Crystal record: Ba2CuAgN (P4/mmm)

Ba2CuAgN was derived from Ba2NiAgN (P4/mmm) by replacing Ni by Cu.

Method
Our DFT code relaxed the cell in r2SCAN, with our DFT code's soft PAW datasets, plane waves to 500 eV, Gaussian smearing of 0.1 eV. A copy was also relaxed with the hybrid HSE06 (our DFT code).

Computing times, on virtual CPUs of a shared AMD EPYC server
Method | k-points | One run
r2SCAN (our DFT code) | 6×6×10 | 49 s on 1 CPU
r2SCAN (our DFT code, second run) | 6×6×10 | 28 s on 1 CPU
HSE06 (our DFT code) | 5×5×8 | 48 s on 2 CPUs
One run is the wall time to compute the 5-atom cell from scratch, at fixed geometry with those k-points, plus any analysis of its bands, orbitals and charges, which differs between methods.

The plasma energy is the unscreened one, from the bands' slopes on the Fermi surface, which was sampled on a fine grid of its own, and not on the k-mesh. It is not the plasmon's energy, which is shifted by transitions between bands. Among metals that have been measured, Drude fits to optical data mostly come within 10% of such values for simple and noble metals. They are up to about 40% lower for transition metals and their compounds, and lower still for strongly correlated ones. The mean over directions is a root mean square. The product ρλ of resistivity and mean free path follows from the Fermi surface alone, which was sampled on a fine grid of its own, and not on the k-mesh. It assumes one mean free path λ for all electrons, and gives neither ρ nor λ by itself. The smaller it is, the less resistivity a thin film's or wire's surfaces add. As a guide to real films it is rough: among metals that have been measured, fits to resistivity against thickness match it for some, and are larger for most, at times tenfold. The mean over directions is a harmonic one, and can be far from the value in any one direction: here the values in the basal plane and along c differ by a factor of up to 1.9. HSE06 tends to make a metal's bands too wide and its moments too large, so a GGA is often nearer to measurement.

Structure
The crystal is tetragonal (P4/mmm). Its primitive cell in POSCAR format:
Ba2CuAgN
1.0
5.767 0 0
0 5.767 0
0 0 3.7297
N Cu Ag Ba
1 1 1 2
Direct
0 0 0.5
0 0 0
0.5 0.5 0
0 0.5 0.5
0.5 0 0.5

Stability
At 0 K, PBEsol in our DFT code finds an imaginary vibration in a supercell of 80 atoms, which may only come from too few k-points, though SOGGA in the program VASP finds no imaginary vibration at the zone centre.

Properties
Property | r2SCAN | HSE06
Formation energy (eV/atom) | −0.304 | −0.208
Volume per atom (Å³) | 24.81 | 25.08
Drude plasma energy (mean over directions), in eV | 3.68 | n/a
Resistivity times mean free path, ρλ (mean over directions), in 10⁻¹⁶ Ω m² | 19.1 | n/a

It has no band gap in r2SCAN. It has none in HSE06 either.